Trigonal CdPtBr6 from first principles

This crystal was built from PbPtF6 (R-3m) by replacing Pb by Cd, then replacing F by Br.

PBE+D3(BJ): plane-wave DFT (VASP), gave the structure
HSE06@PBE: hybrid DFT (GPAW), at the PBE+D3(BJ) geometry
PET-MAD-S 1.6+D3(BJ): machine-learned potential, relaxed for itself

Computing times, on virtual CPUs of a shared server
Method | k-points | One run
PBE+D3(BJ) (VASP) | 4×4×4 | not given
HSE06@PBE (GPAW) | 2×2×2 | 58 s on 2 CPUs
PET-MAD-S 1.6+D3(BJ) | n/a | under 1 s on 1 CPU
One run is the wall time to compute the 8-atom cell from scratch, at fixed geometry with those k-points, plus any analysis of its bands, orbitals and charges, which differs between methods.

The cell's proportions changed by 23% as it relaxed. A machine-learned potential finds that this structure, once disturbed, distorts and gains at least 39 meV per atom. Spin-orbit coupling is left out of the properties listed below, though the crystal holds Pt. The formation energy's elemental references include the Br2 molecule.

The crystal is trigonal (R-3m). Its primitive cell in POSCAR format:
CdPtBr6
1.0
5.8529 3.3792 2.3025
-5.8529 3.3792 2.3025
0 -6.7583 2.3025
Br Pt Cd
6 1 1
Direct
0.6851 0.6851 0.9817
0.6851 0.9817 0.6851
0.3149 0.0183 0.3149
0.3149 0.3149 0.0183
0.0183 0.3149 0.3149
0.9817 0.6851 0.6851
0 0 0
0.5 0.5 0.5

Method | Band gap (eV) | Formation energy (eV/atom) | Volume per atom (Å³) | Harmonic-mean hole mass (m_e)
PBE+D3(BJ) | 1.01 | −0.639 | 34.15 | 2.24
HSE06@PBE | 2.02 | n/a | n/a | n/a
PET-MAD-S 1.6+D3(BJ) | n/a | −0.761 | 35.47 | n/a

In PBE+D3(BJ) the gap is indirect; the valence edge is mainly Br p; the conduction edge is mainly Pt d and Br p.

At 0 K, PET-MAD-S 1.6+D3(BJ) finds it unstable, with imaginary vibration at the zone centre (down to 33i cm⁻¹).